Hexagonal Ni2InAlO5 from first principles

The starting structure is that of Zn2InGaO5 (P63/mmc), with Zn replaced by Ni, and Ga replaced by Al.

Method
VASP relaxed the atoms and the lattice in PBE+U, with PBE PAW potentials (O, Al, Ni_pv, In_d), a 520 eV cutoff, Gaussian smearing of 0.05 eV, U = 6.2 eV on Ni d and 8×8×1 k-points along the computed cell's own vectors. r2SCAN was run once at that geometry, with no U, from the same starting spins. The spins are collinear and spin–orbit coupling is left out, so no moment has an orbital part. An atom's moment is the part within a sphere round it, so the atoms' moments needn't add up to the cell's. In a test, such moments on V to Ni lay typically 0.2 to 0.4 μB from measured ordered moments. In a test, a search of spin orders like the one below ended with antiparallel spins for three in four known antiferromagnets, and with parallel ones for seven in eight ferromagnets.

Computing times, on virtual CPUs of a shared Intel Xeon server
Method | k-points | Work | Runs | Total CPU time
PBE+U (VASP) | 8×8×1 | 1 cell of 18 atoms, relaxed | 9 | 5.1 h
r2SCAN (VASP) | 8×8×1 | 1 cell of 18 atoms, fixed geometry | 1 | 41 min
A total includes any relaxation, mostly from another method's geometry, and further runs for band edges, spin states, other properties or references, whose cells and meshes can differ.

In a metal, r2SCAN tends to overstate moments. The PBE+U formation energy is against the pure elements, each relaxed by the same method but with no U on Ni. It includes the fitted corrections of Wang et al. (2021) that the Materials Project uses: −0.687 eV for each O and −2.541 eV for each Ni. In a test on known compounds, such values lay typically 0.05 eV per atom from measured enthalpies, and over 0.18 in one case of ten. It doesn't show whether the crystal is stable against other compounds.

Results
Property | Method and value
Net spin moment of the 18-atom cell | PBE+U gives 0.00 μB, r2SCAN gives 0.00 μB
Formation energy | PBE+U gives −1.767 eV/atom
Volume | PBE+U gives 11.49 Å³ per atom

In PBE+U the state given has antiparallel spins that cancel, and no gap or one of under 0.1 eV. Its spins started with sizes of 3 μB on Ni. The crystal was first relaxed from a start with parallel spins, and two other patterns of signs were then tried at that geometry. The lower lay 4 meV per atom of Ni below the first state, so it was relaxed in its turn and is the one given. The first had parallel spins, with a net moment of 8.00 μB for this cell. So small a difference leaves the true order open. The relaxation kept the symmetry of the atoms and their starting spins. Any distortions of under 0.02 Å were then averaged out.

Structure
The crystal is hexagonal (P63/mmc). Its 18-atom cell in JSON:
{"lattice_angstrom": [[3.2983, 0.0, 0.0], [-1.6491, 2.8564, 0.0], [0.0, 0.0, 21.9482]], "species": ["O", "O", "O", "O", "O", "O", "O", "O", "O", "O", "Al", "Al", "Ni", "Ni", "Ni", "Ni", "In", "In"], "fractional": [[0.3333, 0.6667, 0.5507], [0.0, 0.0, 0.665], [0.3333, 0.6667, 0.75], [0.0, 0.0, 0.835], [0.3333, 0.6667, 0.9493], [0.6667, 0.3333, 0.0507], [0.0, 0.0, 0.165], [0.6667, 0.3333, 0.25], [0.0, 0.0, 0.335], [0.6667, 0.3333, 0.4493], [0.0, 0.0, 0.75], [0.0, 0.0, 0.25], [0.3333, 0.6667, 0.6399], [0.3333, 0.6667, 0.8601], [0.6667, 0.3333, 0.1399], [0.6667, 0.3333, 0.3601], [0.0, 0.0, 0.5], [0.0, 0.0, 0.0]]}

Spin moments in μB, in the same order of atoms:
PBE+U: 0.03 0.20 0.00 −0.20 −0.03 0.03 0.20 0.00 −0.20 −0.03 0.00 0.00 1.70 −1.70 1.70 −1.70 0.00 0.00
r2SCAN: 0.05 0.21 0.00 −0.21 −0.05 0.05 0.21 0.00 −0.21 −0.05 0.00 0.00 1.63 −1.63 1.63 −1.63 0.00 0.00